Relaxed structures: NbMo3S4Se4

One point defect at a time was put into NbMo3S4Se4: Se vacancy (next to 3 Mo); S-on-Se antisite (next to 3 Mo). The perfect cell has 36 atoms. Its lattice was held, and the atoms relaxed.

NbMo3S4Se4 (P-6m2), relaxed in rVV10:
{"group": "P-6m2", "cell": {"a": 3.321, "c": 25.412}, "sites": [["Mo", "1c", "1/3", "2/3", 0], ["Mo", "2i", "2/3", "1/3", 0.2393], ["Nb", "1d", "1/3", "2/3", 0.5], ["S", "2h", "1/3", "2/3", 0.1793], ["S", "2i", "2/3", "1/3", 0.0607], ["Se", "2h", "1/3", "2/3", 0.3067], ["Se", "2i", "2/3", "1/3", 0.4307]]}

A neutral Se vacancy (next to 3 Mo) in NbMo3S4Se4 (P-6m2), 36-atom cell, relaxed in r2SCAN+D3(BJ):
{"group": "P31m", "cell": {"a": 5.667, "c": 25.188}, "sites": [["Mo", "1a", 0, 0, 0.9999], ["Mo", "2b", "1/3", "2/3", 0.9998], ["Mo", "3c", 0, 0.3333, 0.2408], ["Mo", "3c", 0, 0.3338, 0.7593], ["Nb", "1a", 0, 0, 0.5002], ["Nb", "2b", "1/3", "2/3", 0.5003], ["S", "1a", 0, 0, 0.181], ["S", "1a", 0, 0, 0.8166], ["S", "2b", "1/3", "2/3", 0.181], ["S", "2b", "1/3", "2/3", 0.8193], ["S", "3c", 0, 0.3331, 0.9395], ["S", "3c", 0, 0.3334, 0.0603], ["Se", "1a", 0, 0, 0.3074], ["Se", "2b", "1/3", "2/3", 0.3074], ["Se", "2b", "1/3", "2/3", 0.6923], ["Se", "3c", 0, 0.3332, 0.569], ["Se", "3c", 0, 0.3334, 0.4318]]}

A neutral Se vacancy (next to 3 Mo) in NbMo3S4Se4 (P-6m2), 36-atom cell, relaxed in rVV10:
{"group": "P31m", "cell": {"a": 5.751, "c": 25.412}, "sites": [["Mo", "1a", 0, 0, 0.0003], ["Mo", "2b", "1/3", "2/3", 0.0004], ["Mo", "3c", 0, 0.665, 0.24], ["Mo", "3c", 0, 0.6667, 0.7601], ["Nb", "1a", 0, 0, 0.4994], ["Nb", "2b", "1/3", "2/3", 0.4994], ["S", "1a", 0, 0, 0.1827], ["S", "1a", 0, 0, 0.8202], ["S", "2b", "1/3", "2/3", 0.1796], ["S", "2b", "1/3", "2/3", 0.8202], ["S", "3c", 0, 0.6665, 0.9396], ["S", "3c", 0, 0.667, 0.061], ["Se", "1a", 0, 0, 0.6927], ["Se", "2b", "1/3", "2/3", 0.3079], ["Se", "2b", "1/3", "2/3", 0.6927], ["Se", "3c", 0, 0.6666, 0.5686], ["Se", "3c", 0, 0.6668, 0.4299]]}

A neutral S-on-Se antisite (next to 3 Mo) in NbMo3S4Se4 (P-6m2), 36-atom cell, relaxed in r2SCAN+D3(BJ):
{"group": "P31m", "cell": {"a": 5.667, "c": 25.188}, "sites": [["Mo", "1a", 0, 0, 0.9998], ["Mo", "2b", "1/3", "2/3", 0.9998], ["Mo", "3c", 0, 0.3291, 0.7584], ["Mo", "3c", 0, 0.3333, 0.2404], ["Nb", "1a", 0, 0, 0.5005], ["Nb", "2b", "1/3", "2/3", 0.5007], ["S", "1a", 0, 0, 0.1806], ["S", "1a", 0, 0, 0.698], ["S", "1a", 0, 0, 0.8196], ["S", "2b", "1/3", "2/3", 0.1806], ["S", "2b", "1/3", "2/3", 0.8179], ["S", "3c", 0, 0.3333, 0.0602], ["S", "3c", 0, 0.3334, 0.9394], ["Se", "1a", 0, 0, 0.307], ["Se", "2b", "1/3", "2/3", 0.307], ["Se", "2b", "1/3", "2/3", 0.6919], ["Se", "3c", 0, 0.3329, 0.5692], ["Se", "3c", 0, 0.3335, 0.432]]}

A neutral S-on-Se antisite (next to 3 Mo) in NbMo3S4Se4 (P-6m2), 36-atom cell, relaxed in rVV10:
{"group": "P31m", "cell": {"a": 5.751, "c": 25.412}, "sites": [["Mo", "1a", 0, 0, 0.0003], ["Mo", "2b", "1/3", "2/3", 0.0003], ["Mo", "3c", 0, "2/3", 0.7606], ["Mo", "3c", 0, 0.671, 0.2407], ["Nb", "1a", 0, 0, 0.4994], ["Nb", "2b", "1/3", "2/3", 0.4992], ["S", "1a", 0, 0, 0.1792], ["S", "1a", 0, 0, 0.3015], ["S", "1a", 0, 0, 0.8206], ["S", "2b", "1/3", "2/3", 0.181], ["S", "2b", "1/3", "2/3", 0.8206], ["S", "3c", 0, 0.6666, 0.061], ["S", "3c", 0, 0.6667, 0.9395], ["Se", "1a", 0, 0, 0.6931], ["Se", "2b", "1/3", "2/3", 0.308], ["Se", "2b", "1/3", "2/3", 0.6932], ["Se", "3c", 0, 0.6665, 0.5686], ["Se", "3c", 0, 0.6672, 0.43]]}
